Relaxed structures: CoAl4

Shear strain was applied to CoAl4 between [110] and [001]. The strain is the decrease of the right angle between them, in hundredths of a radian. Only the atoms relaxed in the strained cells.

CoAl4 (I4/mmm), relaxed in MS-B86bl (VASP):
{"group": "I4/mmm", "cell": {"a": 2.772, "c": 18.887}, "sites": [["Al", "4e", 0, 0, 0.1934], ["Al", "4e", 0, 0, 0.421], ["Co", "2a", 0, 0, 0]]}

CoAl4 (I4/mmm), +1.12% shear strain between [110] and [001], relaxed in r2SCAN (our DFT code):
{"group": "C2/m", "cell": {"a": 3.894, "b": 3.894, "c": 9.516, "beta": 101.17}, "sites": [["Al", "4i", 0.0772, 0.5, 0.1594], ["Al", "4i", 0.1928, 0, 0.3873], ["Co", "2a", 0, 0, 0]]}

CoAl4 (I4/mmm), +1.12% shear strain between [110] and [001], relaxed in PBEsol (our DFT code):
{"group": "C2/m", "cell": {"a": 3.905, "b": 3.905, "c": 9.535, "beta": 101.17}, "sites": [["Al", "4i", 0.0764, 0.5, 0.1581], ["Al", "4i", 0.1925, 0, 0.3866], ["Co", "2a", 0, 0, 0]]}

CoAl4 (I4/mmm), +2.25% shear strain between [110] and [001], relaxed in r2SCAN (our DFT code):
{"group": "C2/m", "cell": {"a": 3.895, "b": 3.894, "c": 9.495, "beta": 100.54}, "sites": [["Al", "4i", 0.0746, 0.5, 0.1594], ["Al", "4i", 0.1919, 0, 0.3873], ["Co", "2a", 0, 0, 0]]}

CoAl4 (I4/mmm), +2.25% shear strain between [110] and [001], relaxed in PBEsol (our DFT code):
{"group": "C2/m", "cell": {"a": 3.905, "b": 3.905, "c": 9.513, "beta": 100.55}, "sites": [["Al", "4i", 0.0736, 0.5, 0.1581], ["Al", "4i", 0.1915, 0, 0.3866], ["Co", "2a", 0, 0, 0]]}

CoAl4 (I4/mmm), +3.38% shear strain between [110] and [001], relaxed in r2SCAN (our DFT code):
{"group": "C2/m", "cell": {"a": 3.895, "b": 3.894, "c": 9.474, "beta": 99.92}, "sites": [["Al", "4i", 0.072, 0.5, 0.1593], ["Al", "4i", 0.1909, 0, 0.3873], ["Co", "2a", 0, 0, 0]]}

CoAl4 (I4/mmm), +3.38% shear strain between [110] and [001], relaxed in PBEsol (our DFT code):
{"group": "C2/m", "cell": {"a": 3.906, "b": 3.905, "c": 9.492, "beta": 99.93}, "sites": [["Al", "4i", 0.0709, 0.5, 0.158], ["Al", "4i", 0.1905, 0, 0.3865], ["Co", "2a", 0, 0, 0]]}

CoAl4 (I4/mmm), +3.38% shear strain between [110] and [001], relaxed in MS-B86bl (VASP):
{"group": "C2/m", "cell": {"a": 3.921, "b": 3.92, "c": 9.58, "beta": 99.86}, "sites": [["Al", "4i", 0.0706, 0.5, 0.1579], ["Al", "4i", 0.1915, 0, 0.3869], ["Co", "2a", 0, 0, 0]]}
